Tetragonal Ta2WRu2 from first principles

Ta2WRu2 was modelled from Ta2WMo2 (I4mm; itself made from Mo by substitution) by replacing Mo by Ru.

r2SCAN: meta-GGA DFT (our DFT code), gave the structure
PBEsol: plane-wave DFT (our DFT code), relaxed for itself

Computing times, on virtual CPUs of a shared Intel Xeon server
Method | k-points | One run
r2SCAN (our DFT code) | 11×11×11 | 2 min on 1 CPU
PBEsol (our DFT code) | 11×11×11 | 83 s on 1 CPU
mBEEF (VASP) | 11×11×11 | not given
r2SCAN+SOC (our DFT code) | 11×11×11 | 2.8 min on 1 CPU
HSE06 (our DFT code) | 9×9×9 | 88 s on 6 CPUs
PBEsol+DMFT (w2dynamics) | 12×12×12 | not given
One run is the wall time to compute the 5-atom cell from scratch, at fixed geometry with those k-points, plus any analysis of its bands, orbitals and charges, which differs between methods. DMFT's k-points and times are for primitive cells, which can have fewer atoms, and one run covers its bands and all the iterations of its loop.

A machine-learned potential finds that this structure, once disturbed, distorts and gains at least 33 meV per atom. The plasma energy is the unscreened one, from the bands' slopes on the Fermi surface, which was sampled on a fine grid of its own, and not on the k-mesh. It is not the plasmon's energy, which is shifted by transitions between bands. Among metals that have been measured, Drude fits to optical data mostly come within 10% of such values for simple and noble metals. They are up to about 40% lower for transition metals and their compounds, and lower still for strongly correlated ones. The mean over directions is a root mean square. Spin-orbit coupling can matter with Ta and W: in tests on metals with 5d elements, it lowered the plasma energy by 5% typically and 17% at most. The product ρλ of resistivity and mean free path follows from the Fermi surface alone, which was sampled on a fine grid of its own, and not on the k-mesh. It assumes one mean free path λ for all electrons, and gives neither ρ nor λ by itself. The smaller it is, the less resistivity a thin film's or wire's surfaces add. As a guide to real films it is rough: among metals that have been measured, fits to resistivity against thickness match it for some, and are larger for most, at times tenfold. The mean over directions is a harmonic one. Spin-orbit coupling can matter with Ta and W: in tests on W and Pt, it raised ρλ by 10 to 25%.

data_Ta2WRu2
_symmetry_space_group_name_H-M 'I4mm'
_symmetry_Int_Tables_number 107
_cell_length_a 3.183
_cell_length_b 3.183
_cell_length_c 15.668
_cell_angle_alpha 90
_cell_angle_beta 90
_cell_angle_gamma 90
loop_
_atom_site_label
_atom_site_fract_x
_atom_site_fract_y
_atom_site_fract_z
Ru1 0 0 0.9962
Ru2 0 0 0.8028
Ta1 0 0 0.4019
Ta2 0 0 0.1983
W1 0 0 0.6007

At 0 K, PBEsol finds it unstable against strain, though PBEsol in the program VASP finds no imaginary vibration at the zone centre.

Property | Method and value
Formation energy (eV/atom) | r2SCAN gives −0.111, PBEsol gives −0.068
Volume per atom (Å³) | r2SCAN gives 15.87, PBEsol gives 15.60
Drude plasma energy (mean over directions), in eV | r2SCAN gives 4.21, PBEsol gives 4.57
Resistivity times mean free path, ρλ (mean over directions), in 10⁻¹⁶ Ω m² | r2SCAN gives 8.68, PBEsol gives 7.59

It has no band gap in r2SCAN, and the states at the Fermi level are mainly Ru d, Ta d and W d. It has none in HSE06 either. Dynamical mean-field theory (PBEsol+DMFT in w2dynamics; U = 4.7 eV and J = 0.62 eV on Ru d) describes the paramagnet at 600 K. Such results depend on U and J. The paramagnet is a Fermi liquid. It has a mass enhancement of 1.1 and no large unscreened d moment.